Relaxed structures: NaAlSe2

Films of NaAlSe2 with (100) faces were cut to different thicknesses. Each has the bulk's composition, and bare surfaces. The in-plane lattice was held at the bulk's, and all atoms relaxed.

NaAlSe2 (I4/mcm), relaxed in HSE06 (our DFT code):
{"group": "I4/mcm", "cell": {"a": 7.643, "c": 6.335}, "sites": [["Al", "4b", 0, 0.5, 0.25], ["Na", "4a", 0, 0, 0.25], ["Se", "8h", 0.168, 0.332, 0.5]]}

NaAlSe2 (I4/mcm), relaxed in r2SCAN+D3(BJ)-ATM (our DFT code):
{"group": "I4/mcm", "cell": {"a": 7.563, "c": 6.309}, "sites": [["Al", "4b", 0, 0.5, 0.25], ["Na", "4a", 0, 0, 0.25], ["Se", "8h", 0.1697, 0.3303, 0.5]]}

The (100) surface of NaAlSe2 (I4/mcm), 3.8 Å film, relaxed in HSE06 (our DFT code):
8
Lattice="7.6435 0 0 0 6.3354 0 0 0 15.5905" pbc="T T F"
Se 6.208 0 6.66
Se 1.435 3.168 6.66
Al 0 1.584 7.795
Na 3.822 1.584 7.795
Al 0 4.752 7.795
Na 3.822 4.752 7.795
Se 1.435 0 8.93
Se 6.208 3.168 8.93

The (100) surface of NaAlSe2 (I4/mcm), 3.8 Å film, relaxed in PBEsol (GPAW):
8
Lattice="7.529 0 0 0 6.3069 0 0 0 15.5905" pbc="T T F"
Se 6.098 0 6.634
Se 1.431 3.153 6.634
Al 0 1.577 7.795
Na 3.765 1.577 7.795
Al 0 4.73 7.795
Na 3.765 4.73 7.795
Se 1.431 0 8.956
Se 6.098 3.153 8.956

The (100) surface of NaAlSe2 (I4/mcm), 3.8 Å film, relaxed in r2SCAN (our DFT code):
8
Lattice="7.6382 0 0 0 6.3381 0 0 0 15.5905" pbc="T T F"
Se 6.197 0 6.665
Se 1.441 3.169 6.665
Al 0 1.585 7.795
Na 3.819 1.585 7.795
Al 0 4.754 7.795
Na 3.819 4.754 7.795
Se 1.441 0 8.925
Se 6.197 3.169 8.925

The (100) surface of NaAlSe2 (I4/mcm), 3.8 Å film, relaxed in r2SCAN+D3(BJ)-ATM (our DFT code):
8
Lattice="7.5634 0 0 0 6.309 0 0 0 15.5905" pbc="T T F"
Se 6.13 0 6.652
Se 1.433 3.154 6.652
Al 0 1.577 7.795
Na 3.782 1.577 7.795
Al 0 4.732 7.795
Na 3.782 4.732 7.795
Se 1.433 0 8.939
Se 6.13 3.154 8.939

The (100) surface of NaAlSe2 (I4/mcm), 7.5 Å film, relaxed in HSE06 (our DFT code):
16
Lattice="7.6435 0 0 0 6.3354 0 0 0 19.3579" pbc="T T F"
Se 6.209 0 6.405
Se 1.434 3.168 6.405
Al 0 1.584 7.492
Al 0 4.752 7.492
Na 3.822 1.584 8.174
Na 3.822 4.752 8.174
Se 1.303 0 8.808
Se 6.34 3.168 8.808
Se 5.125 0 10.55
Se 2.518 3.168 10.55
Na 0 1.584 11.184
Na 0 4.752 11.184
Al 3.822 1.584 11.866
Al 3.822 4.752 11.866
Se 2.387 0 12.953
Se 5.256 3.168 12.953

The (100) surface of NaAlSe2 (I4/mcm), 7.5 Å film, relaxed in PBEsol (GPAW):
16
Lattice="7.529 0 0 0 6.3069 0 0 0 19.3579" pbc="T T F"
Se 6.095 0 6.431
Se 1.434 3.153 6.431
Al 0 1.577 7.552
Al 0 4.73 7.552
Na 3.765 1.577 8.121
Na 3.765 4.73 8.121
Se 1.313 0 8.873
Se 6.216 3.153 8.873
Se 5.078 0 10.485
Se 2.451 3.153 10.485
Na 0 1.577 11.237
Na 0 4.73 11.237
Al 3.765 1.577 11.806
Al 3.765 4.73 11.806
Se 2.33 0 12.927
Se 5.199 3.153 12.927

The (100) surface of NaAlSe2 (I4/mcm), 7.5 Å film, relaxed in r2SCAN (our DFT code):
16
Lattice="7.6382 0 0 0 6.3381 0 0 0 19.3579" pbc="T T F"
Se 6.199 0 6.417
Se 1.439 3.169 6.417
Al 0 1.585 7.503
Al 0 4.754 7.503
Na 3.819 1.585 8.174
Na 3.819 4.754 8.174
Se 1.307 0 8.817
Se 6.331 3.169 8.817
Se 5.126 0 10.541
Se 2.512 3.169 10.541
Na 0 1.585 11.183
Na 0 4.754 11.183
Al 3.819 1.585 11.855
Al 3.819 4.754 11.855
Se 2.38 0 12.941
Se 5.258 3.169 12.941

The (100) surface of NaAlSe2 (I4/mcm), 7.5 Å film, relaxed in r2SCAN+D3(BJ)-ATM (our DFT code):
16
Lattice="7.5634 0 0 0 6.309 0 0 0 19.3579" pbc="T T F"
Se 6.122 0 6.431
Se 1.441 3.154 6.431
Al 0 1.577 7.522
Al 0 4.732 7.522
Na 3.782 1.577 8.156
Na 3.782 4.732 8.156
Se 1.304 0 8.836
Se 6.259 3.154 8.836
Se 5.086 0 10.522
Se 2.478 3.154 10.522
Na 0 1.577 11.201
Na 0 4.732 11.201
Al 3.782 1.577 11.836
Al 3.782 4.732 11.836
Se 2.34 0 12.927
Se 5.223 3.154 12.927

The (100) surface of NaAlSe2 (I4/mcm), 11.3 Å film, relaxed in HSE06 (our DFT code):
24
Lattice="7.6435 0 0 0 6.3354 0 0 0 23.1253" pbc="T T F"
Se 6.238 0 6.367
Se 1.406 3.168 6.367
Al 0 1.584 7.51
Al 0 4.752 7.51
Na 3.822 1.584 7.931
Na 3.822 4.752 7.931
Se 1.311 0 8.806
Se 6.332 3.168 8.806
Se 5.15 0 10.324
Se 2.494 3.168 10.324
Na 0 1.584 11.563
Al 3.822 1.584 11.563
Na 0 4.752 11.563
Al 3.822 4.752 11.563
Se 2.494 0 12.802
Se 5.15 3.168 12.802
Se 6.332 0 14.319
Se 1.311 3.168 14.319
Na 3.822 1.584 15.194
Na 3.822 4.752 15.194
Al 0 1.584 15.616
Al 0 4.752 15.616
Se 1.406 0 16.759
Se 6.238 3.168 16.759

The (100) surface of NaAlSe2 (I4/mcm), 11.3 Å film, relaxed in PBEsol (GPAW):
24
Lattice="7.529 0 0 0 6.3069 0 0 0 23.1253" pbc="T T F"
Se 6.129 0 6.416
Se 1.4 3.153 6.416
Al 0 1.577 7.592
Al 0 4.73 7.592
Na 3.765 1.577 7.955
Na 3.765 4.73 7.955
Se 1.319 0 8.903
Se 6.21 3.153 8.903
Se 5.103 0 10.306
Se 2.426 3.153 10.306
Na 0 1.577 11.563
Al 3.765 1.577 11.563
Na 0 4.73 11.563
Al 3.765 4.73 11.563
Se 2.426 0 12.819
Se 5.103 3.153 12.819
Se 6.21 0 14.223
Se 1.319 3.153 14.223
Na 3.765 1.577 15.17
Na 3.765 4.73 15.17
Al 0 1.577 15.533
Al 0 4.73 15.533
Se 1.4 0 16.709
Se 6.129 3.153 16.709

The (100) surface of NaAlSe2 (I4/mcm), 11.3 Å film, relaxed in r2SCAN (our DFT code):
24
Lattice="7.6382 0 0 0 6.3381 0 0 0 23.1253" pbc="T T F"
Se 6.228 0 6.378
Se 1.41 3.169 6.378
Al 0 1.585 7.518
Al 0 4.754 7.518
Na 3.819 1.585 7.943
Na 3.819 4.754 7.943
Se 1.313 0 8.816
Se 6.325 3.169 8.816
Se 5.149 0 10.324
Se 2.489 3.169 10.324
Na 0 1.585 11.563
Al 3.819 1.585 11.563
Na 0 4.754 11.563
Al 3.819 4.754 11.563
Se 2.489 0 12.802
Se 5.149 3.169 12.802
Se 6.325 0 14.31
Se 1.313 3.169 14.31
Na 3.819 1.585 15.182
Na 3.819 4.754 15.182
Al 0 1.585 15.607
Al 0 4.754 15.607
Se 1.41 0 16.747
Se 6.228 3.169 16.747

The (100) surface of NaAlSe2 (I4/mcm), 11.3 Å film, relaxed in r2SCAN+D3(BJ)-ATM (our DFT code):
24
Lattice="7.5634 0 0 0 6.309 0 0 0 23.1253" pbc="T T F"
Se 6.153 0 6.404
Se 1.41 3.154 6.404
Al 0 1.577 7.55
Al 0 4.732 7.55
Na 3.782 1.577 7.96
Na 3.782 4.732 7.96
Se 1.308 0 8.852
Se 6.256 3.154 8.852
Se 5.112 0 10.326
Se 2.451 3.154 10.326
Na 0 1.577 11.563
Al 3.782 1.577 11.563
Na 0 4.732 11.563
Al 3.782 4.732 11.563
Se 2.451 0 12.8
Se 5.112 3.154 12.8
Se 6.256 0 14.274
Se 1.308 3.154 14.274
Na 3.782 1.577 15.165
Na 3.782 4.732 15.165
Al 0 1.577 15.575
Al 0 4.732 15.575
Se 1.41 0 16.721
Se 6.153 3.154 16.721

The (100) surface of NaAlSe2 (I4/mcm), 15.1 Å film, relaxed in HSE06 (our DFT code):
32
Lattice="7.6435 0 0 0 6.3354 0 0 0 26.8927" pbc="T T F"
Se 6.237 0 6.324
Se 1.407 3.168 6.324
Al 0 1.584 7.462
Al 0 4.752 7.462
Na 3.822 1.584 7.93
Na 3.822 4.752 7.93
Se 1.303 0 8.769
Se 6.34 3.168 8.769
Se 5.118 0 10.289
Se 2.525 3.168 10.289
Na 0 1.584 11.378
Na 0 4.752 11.378
Al 3.822 1.584 11.574
Al 3.822 4.752 11.574
Se 2.498 0 12.804
Se 5.145 3.168 12.804
Se 6.32 0 14.089
Se 1.324 3.168 14.089
Al 0 1.584 15.319
Al 0 4.752 15.319
Na 3.822 1.584 15.515
Na 3.822 4.752 15.515
Se 1.296 0 16.604
Se 6.347 3.168 16.604
Se 5.125 0 18.124
Se 2.519 3.168 18.124
Na 0 1.584 18.962
Na 0 4.752 18.962
Al 3.822 1.584 19.431
Al 3.822 4.752 19.431
Se 2.415 0 20.569
Se 5.228 3.168 20.569

The (100) surface of NaAlSe2 (I4/mcm), 15.1 Å film, relaxed in PBEsol (GPAW):
32
Lattice="7.529 0 0 0 6.3069 0 0 0 26.8927" pbc="T T F"
Se 6.127 0 6.401
Se 1.402 3.153 6.401
Al 0 1.577 7.573
Al 0 4.73 7.573
Na 3.765 1.577 7.968
Na 3.765 4.73 7.968
Se 1.313 0 8.89
Se 6.216 3.153 8.89
Se 5.073 0 10.298
Se 2.456 3.153 10.298
Na 0 1.577 11.451
Na 0 4.73 11.451
Al 3.765 1.577 11.595
Al 3.765 4.73 11.595
Se 2.433 0 12.849
Se 5.096 3.153 12.849
Se 6.198 0 14.043
Se 1.331 3.153 14.043
Al 0 1.577 15.298
Al 0 4.73 15.298
Na 3.765 1.577 15.442
Na 3.765 4.73 15.442
Se 1.308 0 16.595
Se 6.221 3.153 16.595
Se 5.078 0 18.003
Se 2.451 3.153 18.003
Na 0 1.577 18.925
Na 0 4.73 18.925
Al 3.765 1.577 19.32
Al 3.765 4.73 19.32
Se 2.363 0 20.491
Se 5.166 3.153 20.491

The (100) surface of NaAlSe2 (I4/mcm), 15.1 Å film, relaxed in r2SCAN (our DFT code):
32
Lattice="7.6382 0 0 0 6.3381 0 0 0 26.8927" pbc="T T F"
Se 6.227 0 6.337
Se 1.411 3.169 6.337
Al 0 1.585 7.472
Al 0 4.754 7.472
Na 3.819 1.585 7.94
Na 3.819 4.754 7.94
Se 1.306 0 8.78
Se 6.333 3.169 8.78
Se 5.119 0 10.288
Se 2.52 3.169 10.288
Na 0 1.585 11.386
Na 0 4.754 11.386
Al 3.819 1.585 11.571
Al 3.819 4.754 11.571
Se 2.496 0 12.803
Se 5.142 3.169 12.803
Se 6.315 0 14.09
Se 1.323 3.169 14.09
Al 0 1.585 15.321
Al 0 4.754 15.321
Na 3.819 1.585 15.506
Na 3.819 4.754 15.506
Se 1.3 0 16.605
Se 6.339 3.169 16.605
Se 5.125 0 18.113
Se 2.514 3.169 18.113
Na 0 1.585 18.953
Na 0 4.754 18.953
Al 3.819 1.585 19.42
Al 3.819 4.754 19.42
Se 2.408 0 20.556
Se 5.23 3.169 20.556

The (100) surface of NaAlSe2 (I4/mcm), 15.1 Å film, relaxed in r2SCAN+D3(BJ)-ATM (our DFT code):
32
Lattice="7.5634 0 0 0 6.309 0 0 0 26.8927" pbc="T T F"
Se 6.152 0 6.382
Se 1.411 3.154 6.382
Al 0 1.577 7.525
Al 0 4.732 7.525
Na 3.782 1.577 7.969
Na 3.782 4.732 7.969
Se 1.301 0 8.834
Se 6.262 3.154 8.834
Se 5.083 0 10.306
Se 2.48 3.154 10.306
Na 0 1.577 11.424
Na 0 4.732 11.424
Al 3.782 1.577 11.584
Al 3.782 4.732 11.584
Se 2.459 0 12.818
Se 5.104 3.154 12.818
Se 6.241 0 14.075
Se 1.322 3.154 14.075
Al 0 1.577 15.308
Al 0 4.732 15.308
Na 3.782 1.577 15.469
Na 3.782 4.732 15.469
Se 1.301 0 16.587
Se 6.262 3.154 16.587
Se 5.083 0 18.058
Se 2.48 3.154 18.058
Na 0 1.577 18.924
Na 0 4.732 18.924
Al 3.782 1.577 19.368
Al 3.782 4.732 19.368
Se 2.371 0 20.51
Se 5.193 3.154 20.51
